Relaxed structures: Sr4Mn4Sn3Ge

In Sr4Mn4Sn3Ge, every Sr atom was replaced by Ca or Ba. Each began in the structure of Sr4Mn4Sn3Ge, and the atoms and the lattice relaxed within its symmetry.

Sr4Mn4Sn3Ge (I4mm), spin-polarized, not the ground state, relaxed in r2SCAN:
{"group": "I4mm", "cell": {"a": 6.538, "c": 15.48}, "sites": [["Ge", "2a", 0, 0, 0.1368], ["Mn", "8c", 0.2264, 0.2264, 0.2483], ["Sn", "2a", 0, 0, 0.6549], ["Sn", "4b", 0, 0.5, 0.3542], ["Sr", "2a", 0, 0, 0.4234], ["Sr", "2a", 0, 0, 0.9095], ["Sr", "4b", 0, 0.5, 0.0868]]}

Sr4Mn4Sn3Ge (I4mm), spin-polarized, not the ground state, relaxed in HSEsol (doubtful):
{"group": "I4mm", "cell": {"a": 6.551, "c": 15.263}, "sites": [["Ge", "2a", 0, 0, 0.1465], ["Mn", "8c", 0.2418, 0.2418, 0.2478], ["Sn", "2a", 0, 0, 0.6436], ["Sn", "4b", 0, 0.5, 0.3578], ["Sr", "2a", 0, 0, 0.4172], ["Sr", "2a", 0, 0, 0.9158], ["Sr", "4b", 0, 0.5, 0.0851]]}

Ca4Mn4Sn3Ge (I4mm), spin-polarized, not the ground state, relaxed in r2SCAN (doubtful):
{"group": "I4mm", "cell": {"a": 6.317, "c": 14.863}, "sites": [["Ca", "2a", 0, 0, 0.4221], ["Ca", "2a", 0, 0, 0.9136], ["Ca", "4b", 0, 0.5, 0.0852], ["Ge", "2a", 0, 0, 0.131], ["Mn", "8c", 0.2295, 0.2295, 0.2481], ["Sn", "2a", 0, 0, 0.6457], ["Sn", "4b", 0, 0.5, 0.3626]]}

Ca4Mn4Sn3Ge (I4mm), spin-polarized, not the ground state, relaxed in HSEsol (doubtful):
{"group": "I4mm", "cell": {"a": 6.332, "c": 14.812}, "sites": [["Ca", "2a", 0, 0, 0.4177], ["Ca", "2a", 0, 0, 0.9198], ["Ca", "4b", 0, 0.5, 0.0837], ["Ge", "2a", 0, 0, 0.1393], ["Mn", "8c", 0.243, 0.243, 0.2475], ["Sn", "2a", 0, 0, 0.6352], ["Sn", "4b", 0, 0.5, 0.3652]]}

Ca4Mn4Sn3Ge (I4mm), spin-polarized, not the ground state, relaxed in HSE06 (doubtful):
{"group": "I4mm", "cell": {"a": 6.403, "c": 14.979}, "sites": [["Ca", "2a", 0, 0, 0.4178], ["Ca", "2a", 0, 0, 0.9201], ["Ca", "4b", 0, 0.5, 0.0835], ["Ge", "2a", 0, 0, 0.1391], ["Mn", "8c", 0.2432, 0.2432, 0.2476], ["Sn", "2a", 0, 0, 0.6348], ["Sn", "4b", 0, 0.5, 0.3655]]}

Ba4Mn4Sn3Ge (I4mm), spin-polarized, not the ground state, relaxed in r2SCAN:
{"group": "I4mm", "cell": {"a": 6.798, "c": 15.948}, "sites": [["Ba", "2a", 0, 0, 0.4163], ["Ba", "2a", 0, 0, 0.9115], ["Ba", "4b", 0, 0.5, 0.0875], ["Ge", "2a", 0, 0, 0.1564], ["Mn", "8c", 0.2396, 0.2396, 0.2477], ["Sn", "2a", 0, 0, 0.6551], ["Sn", "4b", 0, 0.5, 0.3474]]}

Ba4Mn4Sn3Ge (I4mm), spin-polarized, not the ground state, relaxed in HSEsol (doubtful):
{"group": "I4mm", "cell": {"a": 6.741, "c": 15.829}, "sites": [["Ba", "2a", 0, 0, 0.417], ["Ba", "2a", 0, 0, 0.9137], ["Ba", "4b", 0, 0.5, 0.0862], ["Ge", "2a", 0, 0, 0.1533], ["Mn", "8c", 0.2408, 0.2408, 0.2479], ["Sn", "2a", 0, 0, 0.6518], ["Sn", "4b", 0, 0.5, 0.3501]]}

Ba4Mn4Sn3Ge (I4mm), spin-polarized, not the ground state, relaxed in HSE06 (doubtful):
{"group": "I4mm", "cell": {"a": 6.826, "c": 16.044}, "sites": [["Ba", "2a", 0, 0, 0.4164], ["Ba", "2a", 0, 0, 0.9128], ["Ba", "4b", 0, 0.5, 0.0868], ["Ge", "2a", 0, 0, 0.1534], ["Mn", "8c", 0.241, 0.241, 0.2479], ["Sn", "2a", 0, 0, 0.6513], ["Sn", "4b", 0, 0.5, 0.3504]]}

Ca4Mn4Sn3Ge (I4mm), held on the lattice of Sr4Mn4Sn3Ge, spin-polarized, relaxed in PBEsol:
{"group": "I4mm", "cell": {"a": 6.443, "c": 14.722}, "sites": [["Ca", "2a", 0, 0, 0.4185], ["Ca", "2a", 0, 0, 0.9042], ["Ca", "4b", 0, 0.5, 0.0929], ["Ge", "2a", 0, 0, 0.1391], ["Mn", "8c", 0.2218, 0.2218, 0.2471], ["Sn", "2a", 0, 0, 0.6615], ["Sn", "4b", 0, 0.5, 0.3512]]}

Ca4Mn4Sn3Ge (I4mm), held on the lattice of Sr4Mn4Sn3Ge, spin-polarized, relaxed in r2SCAN:
{"group": "I4mm", "cell": {"a": 6.595, "c": 15.288}, "sites": [["Ca", "2a", 0, 0, 0.4201], ["Ca", "2a", 0, 0, 0.9078], ["Ca", "4b", 0, 0.5, 0.0887], ["Ge", "2a", 0, 0, 0.134], ["Mn", "8c", 0.2264, 0.2264, 0.2485], ["Sn", "2a", 0, 0, 0.6494], ["Sn", "4b", 0, 0.5, 0.3587]]}

Ca4Mn4Sn3Ge (I4mm), held on the lattice of Sr4Mn4Sn3Ge, spin-polarized, relaxed in HSEsol (doubtful):
{"group": "I4mm", "cell": {"a": 6.549, "c": 15.273}, "sites": [["Ca", "2a", 0, 0, 0.4162], ["Ca", "2a", 0, 0, 0.9154], ["Ca", "4b", 0, 0.5, 0.0853], ["Ge", "2a", 0, 0, 0.1433], ["Mn", "8c", 0.2424, 0.2424, 0.2477], ["Sn", "2a", 0, 0, 0.6379], ["Sn", "4b", 0, 0.5, 0.3628]]}

Ca4Mn4Sn3Ge (I4mm), held on the lattice of Sr4Mn4Sn3Ge, spin-polarized, relaxed in HSE06 (doubtful):
{"group": "I4mm", "cell": {"a": 6.624, "c": 15.465}, "sites": [["Ca", "2a", 0, 0, 0.4165], ["Ca", "2a", 0, 0, 0.9159], ["Ca", "4b", 0, 0.5, 0.085], ["Ge", "2a", 0, 0, 0.143], ["Mn", "8c", 0.2425, 0.2425, 0.2477], ["Sn", "2a", 0, 0, 0.6374], ["Sn", "4b", 0, 0.5, 0.3631]]}
